Relaxed structures: Al2TaNbO8

Biaxial strain was applied to Al2TaNbO8 in the (100) plane. Positive strain is tensile. Indices refer to the conventional cell of the ordered crystal (Cm). The atoms and the rest of the lattice relaxed, so that the only stress is the imposed one.

Al2TaNbO8 (Cm), -1% biaxial strain in the (100) plane, relaxed in r2SCAN (VASP):
{"group": "Cm", "cell": {"a": 12.219, "b": 3.735, "c": 6.407, "beta": 107.33}, "sites": [["Al", "2a", 0.2017, 0, 0.8214], ["Al", "2a", 0.2985, 0.5, 0.1763], ["Nb", "2a", 0.3963, 0.5, 0.7652], ["O", "2a", 0.0578, 0, 0.8644], ["O", "2a", 0.1407, 0, 0.5279], ["O", "2a", 0.1425, 0.5, 0.2024], ["O", "2a", 0.2377, 0.5, 0.8582], ["O", "2a", 0.2622, 0, 0.1428], ["O", "2a", 0.3575, 0, 0.7972], ["O", "2a", 0.3592, 0.5, 0.4731], ["O", "2a", 0.4421, 0.5, 0.138], ["Ta", "2a", 0.1039, 0, 0.233]]}

Al2TaNbO8 (Cm), -1% biaxial strain in the (100) plane, relaxed in PBEsol (VASP):
{"group": "Cm", "cell": {"a": 12.243, "b": 3.738, "c": 6.399, "beta": 107.32}, "sites": [["Al", "2a", 0.2013, 0, 0.8229], ["Al", "2a", 0.2984, 0.5, 0.1792], ["Nb", "2a", 0.1038, 0, 0.2326], ["O", "2a", 0.0578, 0, 0.8624], ["O", "2a", 0.1407, 0, 0.5253], ["O", "2a", 0.1421, 0.5, 0.2022], ["O", "2a", 0.238, 0.5, 0.8567], ["O", "2a", 0.2621, 0, 0.1424], ["O", "2a", 0.3577, 0, 0.7983], ["O", "2a", 0.3594, 0.5, 0.4734], ["O", "2a", 0.4425, 0.5, 0.1354], ["Ta", "2a", 0.3962, 0.5, 0.7692]]}

Al2TaNbO8 (Cm), -2% biaxial strain in the (100) plane, relaxed in r2SCAN (VASP):
{"group": "Cm", "cell": {"a": 12.306, "b": 3.697, "c": 6.342, "beta": 106.88}, "sites": [["Al", "2a", 0.2016, 0, 0.8238], ["Al", "2a", 0.2981, 0.5, 0.1783], ["Nb", "2a", 0.1022, 0, 0.2335], ["O", "2a", 0.0582, 0, 0.8613], ["O", "2a", 0.1405, 0, 0.5275], ["O", "2a", 0.1425, 0.5, 0.2021], ["O", "2a", 0.2384, 0.5, 0.8566], ["O", "2a", 0.2617, 0, 0.1424], ["O", "2a", 0.3574, 0, 0.7984], ["O", "2a", 0.3596, 0.5, 0.4715], ["O", "2a", 0.4419, 0.5, 0.1363], ["Ta", "2a", 0.3977, 0.5, 0.7684]]}

Al2TaNbO8 (Cm), -2% biaxial strain in the (100) plane, relaxed in PBEsol (VASP):
{"group": "Cm", "cell": {"a": 12.33, "b": 3.7, "c": 6.335, "beta": 106.83}, "sites": [["Al", "2a", 0.2015, 0, 0.823], ["Al", "2a", 0.2982, 0.5, 0.1789], ["Nb", "2a", 0.1021, 0, 0.2314], ["O", "2a", 0.0581, 0, 0.8616], ["O", "2a", 0.1404, 0, 0.5259], ["O", "2a", 0.1421, 0.5, 0.2013], ["O", "2a", 0.2387, 0.5, 0.8561], ["O", "2a", 0.2614, 0, 0.143], ["O", "2a", 0.3576, 0, 0.7993], ["O", "2a", 0.3598, 0.5, 0.4728], ["O", "2a", 0.4422, 0.5, 0.1363], ["Ta", "2a", 0.3978, 0.5, 0.7705]]}

Al2TaNbO8 (Cm), -3% biaxial strain in the (100) plane, relaxed in r2SCAN (VASP):
{"group": "Cm", "cell": {"a": 12.396, "b": 3.659, "c": 6.277, "beta": 106.39}, "sites": [["Al", "2a", 0.2018, 0, 0.824], ["Al", "2a", 0.2979, 0.5, 0.1781], ["Nb", "2a", 0.1005, 0, 0.2322], ["O", "2a", 0.0585, 0, 0.8605], ["O", "2a", 0.1404, 0, 0.528], ["O", "2a", 0.1425, 0.5, 0.2012], ["O", "2a", 0.2391, 0.5, 0.8559], ["O", "2a", 0.261, 0, 0.1431], ["O", "2a", 0.3574, 0, 0.7994], ["O", "2a", 0.36, 0.5, 0.4709], ["O", "2a", 0.4416, 0.5, 0.1371], ["Ta", "2a", 0.3994, 0.5, 0.7696]]}

Al2TaNbO8 (Cm), -3% biaxial strain in the (100) plane, relaxed in PBEsol (VASP):
{"group": "Cm", "cell": {"a": 12.422, "b": 3.662, "c": 6.27, "beta": 106.31}, "sites": [["Al", "2a", 0.2018, 0, 0.8231], ["Al", "2a", 0.2979, 0.5, 0.1787], ["Nb", "2a", 0.1004, 0, 0.2301], ["O", "2a", 0.0584, 0, 0.8606], ["O", "2a", 0.1403, 0, 0.5264], ["O", "2a", 0.142, 0.5, 0.2001], ["O", "2a", 0.2395, 0.5, 0.8553], ["O", "2a", 0.2606, 0, 0.1439], ["O", "2a", 0.3576, 0, 0.8005], ["O", "2a", 0.3601, 0.5, 0.4722], ["O", "2a", 0.4419, 0.5, 0.1373], ["Ta", "2a", 0.3996, 0.5, 0.7717]]}

Al2TaNbO8 (Cm), -3% biaxial strain in the (100) plane, other dimensions held, relaxed in r2SCAN (VASP):
{"group": "Cm", "cell": {"a": 12.103, "b": 3.659, "c": 6.277, "beta": 107.24}, "sites": [["Al", "2a", 0.2019, 0, 0.8253], ["Al", "2a", 0.2979, 0.5, 0.1765], ["Nb", "2a", 0.1026, 0, 0.2346], ["O", "2a", 0.0592, 0, 0.8636], ["O", "2a", 0.139, 0, 0.5298], ["O", "2a", 0.143, 0.5, 0.2018], ["O", "2a", 0.2361, 0.5, 0.8545], ["O", "2a", 0.2639, 0, 0.1446], ["O", "2a", 0.3568, 0, 0.7986], ["O", "2a", 0.3614, 0.5, 0.4691], ["O", "2a", 0.441, 0.5, 0.1344], ["Ta", "2a", 0.3973, 0.5, 0.7672]]}

Al2TaNbO8 (Cm), -3% biaxial strain in the (100) plane, other dimensions held, relaxed in PBEsol (VASP):
{"group": "Cm", "cell": {"a": 12.126, "b": 3.662, "c": 6.27, "beta": 107.26}, "sites": [["Al", "2a", 0.2017, 0, 0.8247], ["Al", "2a", 0.298, 0.5, 0.177], ["Nb", "2a", 0.1027, 0, 0.2325], ["O", "2a", 0.059, 0, 0.8637], ["O", "2a", 0.1388, 0, 0.5284], ["O", "2a", 0.1427, 0.5, 0.2011], ["O", "2a", 0.2362, 0.5, 0.8538], ["O", "2a", 0.2637, 0, 0.1453], ["O", "2a", 0.3569, 0, 0.7995], ["O", "2a", 0.3616, 0.5, 0.4703], ["O", "2a", 0.4414, 0.5, 0.1346], ["Ta", "2a", 0.3972, 0.5, 0.7692]]}
